Crystal record: Si3CoPt4 (C2/m)

This crystal was modelled from Fe3CoPd4 (C2/m) by replacing Pd by Pt, then replacing Fe by Si.

PBEsol: plane-wave DFT (VASP), gave the structure
PET-OMat-S: machine-learned potential, relaxed for itself

Computing times, on virtual CPUs of a shared Intel Xeon server
Method | k-points | One run
PBEsol (VASP) | 11×11×6 | not given
PET-OMat-S | n/a | under 1 s on 1 CPU
PBEsol+DMFT (w2dynamics) | 10×10×10 | 12 min on 8 CPUs
One run is the wall time to compute the 8-atom cell from scratch, at fixed geometry with those k-points, plus any analysis of its bands, orbitals and charges, which differs between methods. DMFT's k-points and times are for primitive cells, which can have fewer atoms, and one run covers its bands and all the iterations of its loop.

The cell's proportions changed by 26% as it relaxed. A machine-learned potential finds that this structure, once disturbed, distorts and gains at least 111 meV per atom. The properties listed below are for a state with no moment on Co. The density of states is a broadened average over interpolated bands, and can be 20% or more from the value at the Fermi level itself.

Formation energy (eV/atom): PBEsol gives −0.469, PET-OMat-S gives −0.424
Volume per atom (Å³): PBEsol gives 13.78, PET-OMat-S gives 14.39
Bulk modulus (GPa): PET-OMat-S gives 165
Density of states at E_F (states/eV per atom): PBEsol gives 0.48

It has no band gap in PBEsol, and the states at the Fermi level are mainly Co d and Pt d. Dynamical mean-field theory (PBEsol+DMFT in w2dynamics; U = 7.3 eV and J = 0.88 eV on Co d) describes the paramagnet at 600 K. Such results depend on U and J. The paramagnet is a Fermi liquid. It has a mass enhancement of 1.3 and no large unscreened d moment.

At 0 K, PET-OMat-S finds it unstable, with imaginary vibration in a supercell of 64 atoms (down to 90i cm⁻¹).

The crystal is monoclinic (C2/m). Its primitive cell in POSCAR format:
Si3CoPt4
1.0
4.7353 -1.7436 -0.2385
4.7353 1.7436 -0.2385
-4.2751 0 6.893
Si Co Pt
3 1 4
Direct
0 0 0
0.4776 0.4776 0.2886
0.5224 0.5224 0.7114
0 0 0.5
0.1926 0.1926 0.3479
0.8074 0.8074 0.6521
0.2839 0.2839 0.8999
0.7161 0.7161 0.1001